Relaxed structures: BiFeO3

In BiFeO3, every Fe atom was replaced by Al or Ti. Each began in the structure of BiFeO3, and the atoms and the lattice relaxed within its symmetry.

BiFeO3 (R3m), spin-polarized, unstable to distortion according to a learned potential, relaxed in r2SCAN+rVV10 (VASP):
{"group": "R3m", "cell": {"a": 5.59, "c": 7.019}, "sites": [["Bi", "3a", 0, 0, 0.476], ["Fe", "3a", 0, 0, 0.0438], ["O", "9b", 0.1756, 0.3511, 0.9177]]}

BiTiO3 (R3m), unstable to distortion according to a learned potential, relaxed in r2SCAN+rVV10 (VASP):
{"group": "R3m", "cell": {"a": 5.624, "c": 6.856}, "sites": [["Bi", "3a", 0, 0, 0.4986], ["O", "9b", 0.0119, 0.506, 0.4259], ["Ti", "3a", 0, 0, 0.9508]]}

BiAlO3 (R3m), held on the lattice of BiFeO3, relaxed in PBE (VASP):
{"group": "R3m", "cell": {"a": 5.667, "c": 7.172}, "sites": [["Al", "3a", 0, 0, 0.0417], ["Bi", "3a", 0, 0, 0.4704], ["O", "9b", 0.1717, 0.3433, 0.9203]]}
